Hexagonal HfMoN2 from first principles

The starting structure is that of TaN (P-62m), with Ta replaced by equal parts of Hf and Mo in one ordered arrangement.

Method
Quantum ESPRESSO relaxed the cell in PBE, with SPMS 1.0 norm-conserving PBE pseudopotentials, cutoffs of 80 Ry for the orbitals and 320 Ry for the density, and Gaussian smearing of 0.1 eV. A copy was also relaxed with the machine-learned potential MACE-MPA-0 and PBEsol (VASP).

Computing times, on virtual CPUs of a shared server
Method | k-points | One run
PBE (Quantum ESPRESSO) | 7×7×6 | 3.3 min on 8 CPUs
PBEsol (VASP) | 7×7×6 | not given
r2SCAN (VASP) | 7×7×6 | not given
MACE-MPA-0 | n/a | under 1 s on 1 CPU
One run is the wall time to compute the 12-atom cell from scratch, at fixed geometry with those k-points, plus any analysis of its bands, orbitals and charges, which differs between methods.

The density of states is a broadened average over interpolated bands, and can be 20% or more from the value at the Fermi level itself.

Structure
The crystal is hexagonal (P-6). Its primitive cell in POSCAR format:
HfMoN2
1.0
0 2.6364 -4.5664
0 2.6364 4.5664
5.8595 0 0
N Mo Hf
6 3 3
Direct
0.3817 0.0042 0.7477
0.6225 0.6183 0.7477
0.9958 0.3775 0.7477
0.3817 0.0042 0.2523
0.6225 0.6183 0.2523
0.9958 0.3775 0.2523
0 0 0.7571
0 0 0.2429
0.6667 0.3333 0.5
0.3333 0.6667 0
0.6667 0.3333 0
0.3333 0.6667 0.5

Stability
At 0 K, MACE-MPA-0 finds no imaginary vibration in a supercell of 48 atoms.

Properties
Formation energy (eV/atom): PBE gives −1.097, MACE-MPA-0 gives −0.927, PBEsol gives −1.305
Volume per atom (Å³): PBE gives 11.76, MACE-MPA-0 gives 11.92, PBEsol gives 11.38
Bulk modulus (GPa): MACE-MPA-0 gives 202
Density of states within 0.4 eV of E_F (states/eV per atom): PBE gives 0.19, PBEsol gives 0.19

It has no band gap in PBE, and the states at the Fermi level are mainly Mo d.